Monoclinic SbNbSe4 from first principles

The starting structure is that of HfS2 (P-3m1), with S replaced by Se and Hf replaced by equal parts of Sb and Nb in one ordered arrangement.

How was it computed?
PBE+D3(BJ): plane-wave DFT (GPAW), gave the structure

Computing times, on virtual CPUs of a shared server
Method | k-points | One run
PBE+D3(BJ) (GPAW) | 7×11×6 | 2.6 min on 4 CPUs
One run is the wall time to compute the 6-atom cell from scratch, at fixed geometry with those k-points, plus any analysis of its bands, orbitals and charges, which differs between methods.

The density of states is a broadened average over interpolated bands, and can be 20% or more from the value at the Fermi level itself.

Where are the atoms?
The crystal is monoclinic (P2/m). Its primitive cell in fractional coordinates:
a, b, c = 5.808, 3.665, 6.774 Å; α, β, γ = 90°, 92.03°, 90°
Se 0.2711 0.5 0.8088
Se 0.7353 0 0.6513
Se 0.2647 0 0.3487
Se 0.7289 0.5 0.1912
Nb 0 0.5 0.5
Sb 0 0 0

What does the calculation predict?
Formation energy (eV/atom): PBE+D3(BJ) gives −0.490
Volume per atom (Å³): PBE+D3(BJ) gives 24.02
Density of states at E_F (states/eV per atom): PBE+D3(BJ) gives 0.22

It has no band gap in PBE+D3(BJ), and the states at the Fermi level are mainly Nb d and Se p.